Relaxed structures: Au3Cu3Sn2

A uniaxial stress strained Au3Cu3Sn2 along [100]. Positive strain is tensile. Indices refer to the conventional cell of the ordered crystal (Amm2). On the hexagonal axes of the simpler crystal in which Cu and Au aren't told apart, [100] is of the type <0001>. The atoms and the rest of the lattice relaxed, so that the only stress is the imposed one.

Au3Cu3Sn2 (Amm2), relaxed in r2SCAN+D3(BJ) (GPAW):
{"group": "Amm2", "cell": {"a": 4.332, "b": 6.083, "c": 10.159}, "sites": [["Au", "2b", 0.5, 0, 0.18], ["Au", "4d", 0, 0.2466, 0.0675], ["Cu", "2a", 0, 0, 0.8442], ["Cu", "4e", 0.5, 0.2085, 0.9121], ["Sn", "2a", 0, 0, 0.3417], ["Sn", "2b", 0.5, 0, 0.6749]]}

Au3Cu3Sn2 (Amm2), +1.5% uniaxial strain along [100], relaxed in PBEsol (VASP):
{"group": "Amm2", "cell": {"a": 4.404, "b": 6.027, "c": 9.973}, "sites": [["Au", "2b", 0.5, 0, 0.1762], ["Au", "4d", 0, 0.2455, 0.0692], ["Cu", "2a", 0, 0, 0.843], ["Cu", "4e", 0.5, 0.2109, 0.9151], ["Sn", "2a", 0, 0, 0.339], ["Sn", "2b", 0.5, 0, 0.6733]]}

Au3Cu3Sn2 (Amm2), +3% uniaxial strain along [100], relaxed in PBEsol (VASP):
{"group": "Amm2", "cell": {"a": 4.469, "b": 6.02, "c": 9.835}, "sites": [["Au", "2b", 0.5, 0, 0.1769], ["Au", "4d", 0, 0.2447, 0.0703], ["Cu", "2a", 0, 0, 0.8409], ["Cu", "4e", 0.5, 0.2111, 0.9162], ["Sn", "2a", 0, 0, 0.338], ["Sn", "2b", 0.5, 0, 0.6713]]}

Au3Cu3Sn2 (Amm2), +4.5% uniaxial strain along [100], relaxed in PBEsol (VASP):
{"group": "Amm2", "cell": {"a": 4.534, "b": 6.01, "c": 9.712}, "sites": [["Au", "2b", 0.5, 0, 0.1777], ["Au", "4d", 0, 0.244, 0.0711], ["Cu", "2a", 0, 0, 0.8389], ["Cu", "4e", 0.5, 0.2114, 0.9172], ["Sn", "2a", 0, 0, 0.3371], ["Sn", "2b", 0.5, 0, 0.6695]]}

Au3Cu3Sn2 (Amm2), +4.5% uniaxial strain along [100], relaxed in r2SCAN+D3(BJ) (GPAW):
{"group": "Amm2", "cell": {"a": 4.526, "b": 6.042, "c": 9.776}, "sites": [["Au", "2b", 0.5, 0, 0.1809], ["Au", "4d", 0, 0.2456, 0.07], ["Cu", "2a", 0, 0, 0.8385], ["Cu", "4e", 0.5, 0.2093, 0.9165], ["Sn", "2a", 0, 0, 0.3373], ["Sn", "2b", 0.5, 0, 0.6703]]}

Au3Cu3Sn2 (Amm2), +4.5% uniaxial strain along [100], other dimensions held, relaxed in PBEsol (VASP):
{"group": "Amm2", "cell": {"a": 4.534, "b": 6.051, "c": 10.083}, "sites": [["Au", "2b", 0.5, 0, 0.1754], ["Au", "4d", 0, 0.2462, 0.0677], ["Cu", "2a", 0, 0, 0.8449], ["Cu", "4e", 0.5, 0.209, 0.9174], ["Sn", "2a", 0, 0, 0.3356], ["Sn", "2b", 0.5, 0, 0.6738]]}
